Relaxed structures: Sn

The crystal structure of Sn was changed from β-tin to fcc, diamond, bcc or hcp. The composition was held, and the atoms and the lattice relaxed within each structure's symmetry.

Sn (Fm-3m), relaxed in PBEsol (our DFT code):
{"group": "Fm-3m", "cell": {"a": 4.739}, "sites": [["Sn", "4a", 0, 0, 0]]}

Sn (Fm-3m), relaxed in PBE+D3(BJ) (VASP):
{"group": "Fm-3m", "cell": {"a": 4.751}, "sites": [["Sn", "4a", 0, 0, 0]]}

Sn (Im-3m), unstable to distortion according to a learned potential, relaxed in PBEsol (our DFT code):
{"group": "Im-3m", "cell": {"a": 3.734}, "sites": [["Sn", "2a", 0, 0, 0]]}

Sn (Im-3m), unstable to distortion according to a learned potential, relaxed in PBE+D3(BJ) (VASP):
{"group": "Im-3m", "cell": {"a": 3.743}, "sites": [["Sn", "2a", 0, 0, 0]]}
